Relaxed structures: YZn

Hydrostatic pressure was applied to YZn. The atoms and the lattice relaxed at each pressure.

YZn (Pm-3m), at 0.5 GPa, relaxed in PBEsol (VASP):
{"group": "Pm-3m", "cell": {"a": 3.511}, "sites": [["Y", "1a", 0, 0, 0], ["Zn", "1b", 0.5, 0.5, 0.5]]}

YZn (Pm-3m), at 0.5 GPa, relaxed in LDA (Quantum ESPRESSO):
{"group": "Pm-3m", "cell": {"a": 3.463}, "sites": [["Y", "1a", 0, 0, 0], ["Zn", "1b", 0.5, 0.5, 0.5]]}

YZn (Pm-3m), at 0.5 GPa, relaxed in r2SCAN (GPAW):
{"group": "Pm-3m", "cell": {"a": 3.552}, "sites": [["Y", "1a", 0, 0, 0], ["Zn", "1b", 0.5, 0.5, 0.5]]}

YZn (Pm-3m), at 1 GPa, relaxed in PBEsol (VASP):
{"group": "Pm-3m", "cell": {"a": 3.502}, "sites": [["Y", "1a", 0, 0, 0], ["Zn", "1b", 0.5, 0.5, 0.5]]}

YZn (Pm-3m), at 1 GPa, relaxed in LDA (Quantum ESPRESSO):
{"group": "Pm-3m", "cell": {"a": 3.455}, "sites": [["Y", "1a", 0, 0, 0], ["Zn", "1b", 0.5, 0.5, 0.5]]}

YZn (Pm-3m), at 1 GPa, relaxed in r2SCAN (GPAW):
{"group": "Pm-3m", "cell": {"a": 3.543}, "sites": [["Y", "1a", 0, 0, 0], ["Zn", "1b", 0.5, 0.5, 0.5]]}

YZn (Pm-3m), at 2 GPa, relaxed in PBEsol (VASP):
{"group": "Pm-3m", "cell": {"a": 3.486}, "sites": [["Y", "1a", 0, 0, 0], ["Zn", "1b", 0.5, 0.5, 0.5]]}

YZn (Pm-3m), at 2 GPa, relaxed in LDA (Quantum ESPRESSO):
{"group": "Pm-3m", "cell": {"a": 3.441}, "sites": [["Y", "1a", 0, 0, 0], ["Zn", "1b", 0.5, 0.5, 0.5]]}
